Relaxed structures: BaSiSe3

The amount of As in BaSiSe3 was varied, by putting it in place of one Se atom (3-fold site) in cells of 40, 20 and 10 atoms. In each cell the atoms and the lattice relaxed.

BaSiSe3 (C2/m), relaxed in SCAN (VASP):
{"group": "C2/m", "cell": {"a": 11.397, "b": 9.445, "c": 5.386, "beta": 93.29}, "sites": [["Ba", "4i", 0.1803, 0, 0.7549], ["Se", "4i", 0.1053, 0.5, 0.7823], ["Se", "8j", 0.1241, 0.2081, 0.2393], ["Si", "4g", 0, 0.3363, 0]]}

As substituting for Se (3-fold site) in BaSiSe3 (C2/m), 4.17% As, spin-polarized, relaxed in r2SCAN (our DFT code):
40
Lattice="0.7771 0 -10.7156 0.3886 -9.4367 -5.3578 -11.5557 0 -0.1373" pbc="T T T"
Se -9.047 -7.464 -14.86
Se -0.573 -7.432 -12.104
Ba -2.79 -4.794 -12.09
Se -6.516 -2.581 -12.14
Se -6.18 -6.524 -11.954
Se -9.476 -4.694 -12.015
Si 0.777 -6.263 -10.779
Si -10.765 -3.169 -10.825
Si -5.111 -1.528 -10.762
Si -4.912 -7.884 -10.737
Se -9.455 -7.502 -9.639
Se -0.499 -4.739 -9.577
Se -3.814 -2.92 -9.58
Ba -7.221 -4.605 -9.469
Se -9.435 -1.973 -9.503
Se -3.475 -6.835 -9.42
As -6.294 0 -9.397
Ba -1.517 0 -9.413
Se -6.905 -6.856 -6.782
Ba -8.822 0 -6.827
Se -9.864 -4.743 -6.657
Ba -3.179 -4.642 -6.733
Se -0.961 -2.005 -6.746
Se -4.15 0 -6.697
Se -0.916 -7.506 -6.616
Se -6.568 -2.913 -6.596
Si -11.154 -6.267 -5.467
Si -5.5 -7.908 -5.404
Si 0.388 -3.174 -5.422
Si -5.301 -1.553 -5.38
Se -9.844 -1.934 -4.281
Se -6.623 0 -4.281
Se -4.203 -6.517 -4.222
Se -0.888 -4.698 -4.219
Ba -1.672 0 -4.158
Ba -7.61 -4.831 -4.111
Se -3.864 -2.602 -4.062
Ba -9.582 0 -1.439
Se -1.305 -1.931 -1.258
Se -4.531 0 -1.162

As substituting for Se (3-fold site) in BaSiSe3 (C2/m), 4.17% As, spin-polarized, relaxed in PBEsol (our DFT code):
40
Lattice="0.7209 0 -10.5981 0.3605 -9.3404 -5.2991 -11.1466 0 -0.1667" pbc="T T T"
Se -8.741 -7.455 -14.786
Se -0.585 -7.41 -11.951
Se -6.217 -2.677 -11.978
Se -6.15 -6.501 -11.927
Se -9.119 -4.66 -11.945
Ba -2.783 -4.664 -11.946
Si -10.416 -6.202 -10.795
Si -10.423 -3.123 -10.791
Si -4.834 -7.797 -10.695
Si -4.912 -1.514 -10.575
Se -9.089 -7.412 -9.481
Se -0.553 -4.667 -9.452
Se -9.101 -1.886 -9.487
Se -3.424 -6.69 -9.386
Ba -6.978 -4.609 -9.39
Se -3.554 -2.822 -9.359
Ba -1.354 0 -9.35
As -6.134 0 -9.222
Ba -8.688 0 -6.753
Se -6.578 -6.664 -6.679
Se -0.945 -1.93 -6.652
Se -4.03 0 -6.714
Se -0.979 -7.415 -6.633
Se -9.48 -4.68 -6.646
Ba -3.144 -4.677 -6.647
Se -6.51 -2.839 -6.628
Si -10.783 -6.217 -5.492
Si -10.777 -3.138 -5.496
Si -5.194 -1.543 -5.396
Si -5.272 -7.827 -5.276
Se -0.913 -4.674 -4.153
Se -9.45 -1.928 -4.181
Se -6.482 0 -4.242
Se -3.914 -6.518 -4.06
Ba -7.338 -4.731 -4.09
Se -3.785 -2.651 -4.087
Ba -1.684 0 -4.088
Ba -9.07 0 -1.489
Se -1.339 -1.926 -1.334
Se -4.319 0 -1.164

As substituting for Se (3-fold site) in BaSiSe3 (C2/m), 8.33% As, spin-polarized, relaxed in r2SCAN (our DFT code):
20
Lattice="5.4768 -4.7465 5.3495 5.4768 4.7465 5.3495 -6.2379 4.7465 5.1832" pbc="T T T"
Se 3.901 -2.69 3.907
Se 3.901 2.69 3.907
Ba 1.653 0 4.098
Se -1.554 1.901 4.19
Si -0.285 3.195 5.512
Se 4.216 0 6.399
Ba 3.419 4.746 6.529
Se 1.224 2.067 6.713
As -1.618 4.746 6.707
Se 0.375 4.746 9.122
Ba 1.857 0 9.185
Se 3.923 2.846 9.539
Se 6.371 0 9.571
Si -0.874 3.167 10.325
Si -0.874 6.326 10.325
Si 5.192 1.552 10.861
Se 0.461 1.912 11.58
Se 0.461 7.581 11.58
Ba 2.473 4.746 11.894
Se 6.701 2.68 12.063

As substituting for Se (3-fold site) in BaSiSe3 (C2/m), 8.33% As, spin-polarized, relaxed in PBEsol (our DFT code):
20
Lattice="5.3295 -4.7164 5.3043 5.3295 4.7164 5.3043 -5.9991 4.7164 5.0666" pbc="T T T"
Se 3.704 -2.656 3.791
Se 3.704 2.656 3.791
Ba 1.549 0 4.124
Se -1.458 1.823 4.16
Si -0.262 3.16 5.52
Se 4.136 0 6.305
Ba 3.425 4.716 6.396
Se 1.302 2.073 6.71
As -1.607 4.716 6.719
Se 0.475 4.716 8.861
Ba 2.021 0 9.054
Se 6.203 0 9.495
Se 3.872 2.893 9.464
Si -0.773 3.124 10.074
Si -0.773 6.309 10.074
Si 5.068 1.556 10.824
Se 0.52 1.838 11.352
Se 0.52 7.594 11.352
Ba 2.345 4.716 11.737
Se 6.631 2.643 12.015

As substituting for Se (3-fold site) in BaSiSe3 (C2/m), 16.7% As, relaxed in r2SCAN (our DFT code):
10
Lattice="-0.2818 0 5.5773 5.3995 -4.7014 0.1501 5.3995 4.7014 0.1501" pbc="T T T"
Si 5.355 -1.53 0.167
Si 5.355 1.53 0.167
Se 6.718 -2.773 1.481
As 4.107 0 1.469
Se 6.718 2.773 1.481
Ba 8.793 0 1.606
Ba 1.654 0 4.151
Se 3.907 -2.825 4.364
Se 3.907 2.825 4.364
Se 6.355 0 4.56

As substituting for Se (3-fold site) in BaSiSe3 (C2/m), 16.7% As, relaxed in PBEsol (our DFT code):
10
Lattice="-0.262 0 5.5698 5.154 -4.6618 0.1567 5.154 4.6618 0.1567" pbc="T T T"
Si 5.098 -1.528 0.174
Si 5.098 1.528 0.174
Se 6.464 -2.79 1.502
As 3.818 0 1.474
Se 6.464 2.79 1.502
Ba 8.435 0 1.609
Ba 1.567 0 4.17
Se 3.713 -2.835 4.334
Se 3.713 2.835 4.334
Se 6.123 0 4.572

As substituting for Se (3-fold site) in BaSiSe3 (C2/m), 16.7% As, relaxed in SCAN (VASP):
10
Lattice="-0.2769 0 5.5683 5.3717 -4.6998 0.1533 5.3717 4.6998 0.1533" pbc="T T T"
Si 5.328 -1.531 0.17
Si 5.328 1.531 0.17
Se 6.691 -2.775 1.481
As 4.08 0 1.469
Se 6.691 2.775 1.481
Ba 8.744 0 1.62
Ba 1.635 0 4.135
Se 3.891 -2.828 4.361
Se 3.891 2.828 4.361
Se 6.33 0 4.559
